Relaxed structures: MgZn3O4

One point defect at a time was put into MgZn3O4: O vacancy (next to 2 Mg and 4 Zn); Mg vacancy; Zn vacancy (site 1 of 2). The perfect cell has 40 atoms. Its lattice was held, and the atoms relaxed.

A neutral O vacancy (next to 2 Mg and 4 Zn) in MgZn3O4 (I4/mmm), 40-atom cell, relaxed in r2SCAN:
{"group": "C2/m", "cell": {"a": 13.441, "b": 8.519, "c": 9.504, "beta": 135.0}, "sites": [["Mg", "2d", 0, 0.5, 0.5], ["Mg", "4i", 0.1009, 0, 0.9024], ["Mg", "4i", 0.2095, 0.5, 0.3144], ["O", "2a", 0, 0, 0], ["O", "4h", 0, 0.2533, 0.5], ["O", "4i", 0.0975, 0, 0.3963], ["O", "4i", 0.1019, 0.5, 0.4011], ["O", "4i", 0.1987, 0.5, 0.8002], ["O", "4i", 0.2008, 0, 0.7991], ["O", "8j", 0.1004, 0.2463, 0.8997], ["O", "8j", 0.1999, 0.2551, 0.2998], ["Zn", "2c", 0, 0, 0.5], ["Zn", "4g", 0, 0.2657, 0], ["Zn", "4i", 0.0945, 0.5, 0.9072], ["Zn", "4i", 0.1966, 0, 0.293], ["Zn", "8j", 0.0988, 0.2511, 0.3984], ["Zn", "8j", 0.1995, 0.2518, 0.8002]]}

A neutral O vacancy (next to 2 Mg and 4 Zn) in MgZn3O4 (I4/mmm), 40-atom cell, relaxed in PBEsol:
{"group": "C2/m", "cell": {"a": 13.447, "b": 8.512, "c": 9.508, "beta": 135.0}, "sites": [["Mg", "2d", 0, 0.5, 0.5], ["Mg", "4i", 0.101, 0, 0.9026], ["Mg", "4i", 0.2093, 0.5, 0.314], ["O", "2a", 0, 0, 0], ["O", "4h", 0, 0.2525, 0.5], ["O", "4i", 0.0974, 0, 0.3962], ["O", "4i", 0.1019, 0.5, 0.4008], ["O", "4i", 0.1985, 0.5, 0.8001], ["O", "4i", 0.2012, 0, 0.7995], ["O", "8j", 0.1004, 0.2471, 0.8996], ["O", "8j", 0.1997, 0.2544, 0.2996], ["Zn", "2c", 0, 0, 0.5], ["Zn", "4g", 0, 0.2653, 0], ["Zn", "4i", 0.0944, 0.5, 0.9071], ["Zn", "4i", 0.1968, 0, 0.2931], ["Zn", "8j", 0.0988, 0.251, 0.3984], ["Zn", "8j", 0.1995, 0.2517, 0.8002]]}

A neutral Mg vacancy in MgZn3O4 (I4/mmm), 40-atom cell, spin-polarized, relaxed in r2SCAN:
{"group": "I4/m", "cell": {"a": 9.504, "c": 8.519}, "sites": [["Mg", "8h", 0.0947, 0.2977, 0], ["O", "4c", 0, 0.5, 0], ["O", "4e", 0, 0, 0.2321], ["O", "8h", 0.1027, 0.7967, 0], ["O", "8h", 0.1061, 0.7856, 0.5], ["O", "16i", 0.0971, 0.2984, 0.2488], ["Zn", "2a", 0, 0, 0], ["Zn", "4d", 0, 0.5, 0.25], ["Zn", "8h", 0.0984, 0.2921, 0.5], ["Zn", "16i", 0.0989, 0.8052, 0.2583]]}

A neutral Mg vacancy in MgZn3O4 (I4/mmm), 40-atom cell, spin-polarized, relaxed in PBEsol:
{"group": "I4/m", "cell": {"a": 9.508, "c": 8.512}, "sites": [["Mg", "8h", 0.0945, 0.2977, 0], ["O", "4c", 0, 0.5, 0], ["O", "4e", 0, 0, 0.232], ["O", "8h", 0.1033, 0.7961, 0], ["O", "8h", 0.1058, 0.7856, 0.5], ["O", "16i", 0.0972, 0.2985, 0.2493], ["Zn", "2a", 0, 0, 0], ["Zn", "4d", 0, 0.5, 0.25], ["Zn", "8h", 0.0984, 0.292, 0.5], ["Zn", "16i", 0.0989, 0.8052, 0.2582]]}

A neutral Zn vacancy (site 1 of 2) in MgZn3O4 (I4/mmm), 40-atom cell, relaxed in r2SCAN:
{"group": "I-4", "cell": {"a": 9.504, "c": 8.519}, "sites": [["Mg", "2d", 0, 0.5, 0.75], ["Mg", "8g", 0.0994, 0.8031, 0.2548], ["O", "4e", 0, 0, 0.2321], ["O", "4f", 0, 0.5, 0.5025], ["O", "8g", 0.098, 0.2984, 0.7471], ["O", "8g", 0.098, 0.7946, 0.0036], ["O", "8g", 0.0984, 0.2984, 0.2536], ["O", "8g", 0.1081, 0.7841, 0.4973], ["Zn", "2a", 0, 0, 0], ["Zn", "2c", 0, 0.5, 0.25], ["Zn", "8g", 0.096, 0.2979, 0.0001], ["Zn", "8g", 0.0977, 0.2929, 0.5007], ["Zn", "8g", 0.0978, 0.8058, 0.7409]]}

A neutral Zn vacancy (site 1 of 2) in MgZn3O4 (I4/mmm), 40-atom cell, relaxed in PBEsol:
{"group": "I-4", "cell": {"a": 9.508, "c": 8.512}, "sites": [["Mg", "2d", 0, 0.5, 0.75], ["Mg", "8g", 0.0995, 0.803, 0.2545], ["O", "4e", 0, 0, 0.2315], ["O", "4f", 0, 0.5, 0.5016], ["O", "8g", 0.098, 0.7938, 0.0025], ["O", "8g", 0.098, 0.2984, 0.747], ["O", "8g", 0.0985, 0.2984, 0.2537], ["O", "8g", 0.1083, 0.7839, 0.4981], ["Zn", "2a", 0, 0, 0], ["Zn", "2c", 0, 0.5, 0.25], ["Zn", "8g", 0.0961, 0.2979, 0], ["Zn", "8g", 0.0975, 0.293, 0.5007], ["Zn", "8g", 0.0979, 0.8056, 0.7416]]}
